Computed properties of Ba3CaMn4O12 (P-3m1)

Ba3CaMn4O12 was derived from SrMnO3 (P63/mmc) by replacing 75% of the Sr by Ba in an ordered pattern, then replacing Sr by Ca.

Method
The geometry is from PBE (GPAW, 800 eV cutoff) under symmetry constraints. Single-point runs followed with the hybrid HSE06 (VASP).

Computing times, on virtual CPUs of a shared server
Method | k-points | One run
PBE (GPAW) | 5×5×2 | 10 min on 8 CPUs
rSCAN (Quantum ESPRESSO) | 5×5×2 | not given
HSE06 (VASP) | 3×3×1 | not given
One run is the wall time to compute the 20-atom cell from scratch, at fixed geometry with those k-points, plus any analysis of its bands, orbitals and charges, which differs between methods.

A machine-learned potential finds that this structure, once disturbed, distorts and gains at least 21 meV per atom. The formation energy's elemental references include antiferromagnetic fcc Mn. Bulk Ba3CaMn4O12 was computed with parallel spins. At its relaxed geometry under PBE, one antiparallel start ends about 140 meV per magnetic atom lower, so the moment, gap and stability given are not the ground state's.

Structure
The crystal is trigonal (P-3m1). Its primitive cell in extended XYZ format, in Å:
20
Lattice="-2.8166 -4.8786 0 5.6333 0 0 0 0 9.3324" pbc="T T T"
O -1.408 -2.439 4.666
O 2.817 0 4.666
O 1.408 -2.439 4.666
O -1.408 -2.439 0
O 2.817 0 0
O 1.408 -2.439 0
O 0 -1.806 6.978
O -1.253 -3.976 6.978
O 1.253 -3.976 6.978
O 2.817 -3.073 2.354
O 4.069 -0.903 2.354
O 1.564 -0.903 2.354
Mn 0 -3.252 8.267
Mn 2.817 -1.626 1.066
Mn 2.817 -1.626 3.617
Mn 0 -3.252 5.715
Ba 0 -3.252 2.347
Ba 2.817 -1.626 6.985
Ba 0 0 0
Ca 0 0 4.666

Properties
Method | Band gap (eV) | Formation energy (eV/atom) | Spin moment per atom (μB) | Volume per atom (Å³)
PBE | 0.54 | −2.176 | 0.60 | 12.82
HSE06 | 2.17 | n/a | 0.60 | n/a

In PBE the valence edge is mainly Mn d and O p; the conduction edge is mainly Mn d. In Quantum ESPRESSO, PBE gives a band gap of 0.66 eV.

Stability
At 0 K, the machine-learned potential PET-OMat-S finds it unstable, with imaginary vibration at the zone centre (down to 203i cm⁻¹).